Relaxed structures: Bi4Si3O12

In Bi4Si3O12, one Si atom in 6 was replaced by Co or Zn. All runs used one cell of 38 atoms, in which the atoms and the lattice relaxed.

Co substituting for Si in Bi4Si3O12 (I-43d), 1 in 6, spin-polarized, relaxed in r2SCAN:
{"group": "I-4", "cell": {"a": 10.352, "c": 10.357}, "sites": [["Bi", "8g", 0.0848, 0.6653, 0.4621], ["Bi", "8g", 0.0874, 0.8319, 0.7957], ["Co", "2b", 0, 0, 0.5], ["O", "8g", 0.0357, 0.8683, 0.1847], ["O", "8g", 0.0387, 0.6327, 0.0671], ["O", "8g", 0.065, 0.6141, 0.6638], ["O", "8g", 0.0706, 0.8727, 0.5909], ["O", "8g", 0.1893, 0.211, 0.9905], ["O", "8g", 0.1949, 0.29, 0.2528], ["Si", "2d", 0, 0.5, 0.75], ["Si", "8g", 0.1241, 0.7509, 0.1272]]}

Co substituting for Si in Bi4Si3O12 (I-43d), 1 in 6, spin-polarized, relaxed in PBEsol:
{"group": "I-4", "cell": {"a": 10.318, "c": 10.313}, "sites": [["Bi", "8g", 0.0838, 0.667, 0.4603], ["Bi", "8g", 0.0853, 0.8305, 0.7963], ["Co", "2b", 0, 0, 0.5], ["O", "8g", 0.0364, 0.87, 0.1865], ["O", "8g", 0.0395, 0.631, 0.0667], ["O", "8g", 0.0669, 0.6154, 0.6645], ["O", "8g", 0.0734, 0.8716, 0.589], ["O", "8g", 0.1876, 0.2097, 0.9922], ["O", "8g", 0.1946, 0.2905, 0.2508], ["Si", "2d", 0, 0.5, 0.75], ["Si", "8g", 0.1239, 0.7512, 0.1274]]}

Co substituting for Si in Bi4Si3O12 (I-43d), 1 in 6, spin-polarized, relaxed in r2SCAN+rVV10:
{"group": "I-4", "cell": {"a": 10.283, "c": 10.283}, "sites": [["Bi", "8g", 0.0829, 0.6675, 0.4596], ["Bi", "8g", 0.0848, 0.8299, 0.7974], ["Co", "2b", 0, 0, 0.5], ["O", "8g", 0.0354, 0.8694, 0.1852], ["O", "8g", 0.0382, 0.632, 0.0678], ["O", "8g", 0.0649, 0.6152, 0.6633], ["O", "8g", 0.073, 0.8728, 0.5908], ["O", "8g", 0.1887, 0.2111, 0.9913], ["O", "8g", 0.1956, 0.2895, 0.2515], ["Si", "2d", 0, 0.5, 0.75], ["Si", "8g", 0.124, 0.7512, 0.1275]]}

Zn substituting for Si in Bi4Si3O12 (I-43d), 1 in 6, spin-polarized, relaxed in r2SCAN:
{"group": "I-4", "cell": {"a": 10.366, "c": 10.286}, "sites": [["Bi", "8g", 0.0839, 0.828, 0.7899], ["Bi", "8g", 0.0908, 0.6688, 0.4656], ["O", "8g", 0.0307, 0.8662, 0.1941], ["O", "8g", 0.0436, 0.6298, 0.074], ["O", "8g", 0.0762, 0.6065, 0.6647], ["O", "8g", 0.0768, 0.8551, 0.5852], ["O", "8g", 0.1813, 0.206, 0.9852], ["O", "8g", 0.2055, 0.2893, 0.2438], ["Si", "2d", 0, 0.5, 0.75], ["Si", "8g", 0.1225, 0.7535, 0.1329], ["Zn", "2b", 0, 0, 0.5]]}

Zn substituting for Si in Bi4Si3O12 (I-43d), 1 in 6, spin-polarized, relaxed in PBEsol:
{"group": "I-4", "cell": {"a": 10.336, "c": 10.249}, "sites": [["Bi", "8g", 0.0816, 0.8272, 0.7901], ["Bi", "8g", 0.0902, 0.6692, 0.4631], ["O", "8g", 0.0317, 0.8681, 0.1959], ["O", "8g", 0.0445, 0.6283, 0.0744], ["O", "8g", 0.0774, 0.6079, 0.6651], ["O", "8g", 0.0817, 0.8564, 0.5835], ["O", "8g", 0.1787, 0.2043, 0.9874], ["O", "8g", 0.2062, 0.289, 0.2423], ["Si", "2d", 0, 0.5, 0.75], ["Si", "8g", 0.1228, 0.7541, 0.1326], ["Zn", "2b", 0, 0, 0.5]]}

Zn substituting for Si in Bi4Si3O12 (I-43d), 1 in 6, spin-polarized, relaxed in r2SCAN+rVV10:
{"group": "I-4", "cell": {"a": 10.302, "c": 10.205}, "sites": [["Bi", "8g", 0.0815, 0.8264, 0.7913], ["Bi", "8g", 0.0892, 0.6703, 0.4631], ["O", "8g", 0.0302, 0.867, 0.1951], ["O", "8g", 0.0438, 0.6288, 0.0748], ["O", "8g", 0.0761, 0.6074, 0.6642], ["O", "8g", 0.0808, 0.8561, 0.5846], ["O", "8g", 0.1796, 0.2055, 0.9864], ["O", "8g", 0.2071, 0.2884, 0.2426], ["Si", "2d", 0, 0.5, 0.75], ["Si", "8g", 0.1227, 0.7541, 0.1328], ["Zn", "2b", 0, 0, 0.5]]}
